Computed properties of Ta3Mo4 (R3m)

This crystal was derived from Nb3Mo4 (R3m) by replacing Nb by Ta.

How was it computed?
We optimised the atoms and lattice with plane-wave r2SCAN in our DFT code, keeping the symmetry. For comparison we relaxed it with PBEsol (our DFT code).

Computing times, on virtual CPUs of a shared AMD EPYC server
Method | k-points | One run
r2SCAN (our DFT code) | 9×9×9 | 1.7 min on 1 CPU
PBEsol (our DFT code) | 9×9×9 | 63 s on 1 CPU
TM (VASP) | 9×9×9 | not given
MS2 (VASP) | 9×9×9 | not given
HSE06 (our DFT code) | 7×7×7 | 1.8 min on 6 CPUs
One run is the wall time to compute the 7-atom cell from scratch, at fixed geometry with those k-points, plus any analysis of its bands, orbitals and charges, which differs between methods.

The resistivity is only the part that phonons cause in a perfect, ordered crystal, by the Boltzmann equation with harmonic phonons and no thermal expansion. In tests, half of 74 compounds measured 1.1 to 2 times r2SCAN's value, or 1.2 to 2.1 times PBEsol's, in part from their defects. A quarter measured more, carbides often several times as much, and a few about a third less than was computed. Spin-orbit coupling is left out, and can matter with Ta: in tests with Ta, W, Re, Ir and Pt, leaving it out put the resistivity 4 to 36% low. The mean over directions is the inverse of the mean conductivity, and is near a polycrystal's value.

Where are the atoms?
The crystal is trigonal (R3m). Its primitive cell in POSCAR format:
Ta3Mo4
1.0
-4.5233 0 0
2.2616 -3.9173 0
2.2616 1.3058 6.5231
Ta Mo
3 4
Direct
0.9988 0.9994 0.9982
0.703 0.8515 0.5546
0.145 0.5725 0.7176
0.428 0.714 0.1419
0.8512 0.4256 0.2767
0.567 0.2835 0.8504
0.2836 0.1418 0.4255

What is known of its stability?
At 0 K, r2SCAN finds no imaginary vibration in a supercell of 448 atoms.

What does the calculation predict?
Formation energy (eV/atom): r2SCAN gives −0.141, PBEsol gives −0.136
Volume per atom (Å³): r2SCAN gives 16.51, PBEsol gives 16.19
Resistivity from phonons at 300 K (mean over directions), in μΩ cm: r2SCAN gives 6.34, PBEsol gives 5.84
Bulk modulus (GPa): PBEsol gives 251

It has no band gap in r2SCAN, and the states at the Fermi level are mainly Mo d and Ta d. It has none in HSE06 either.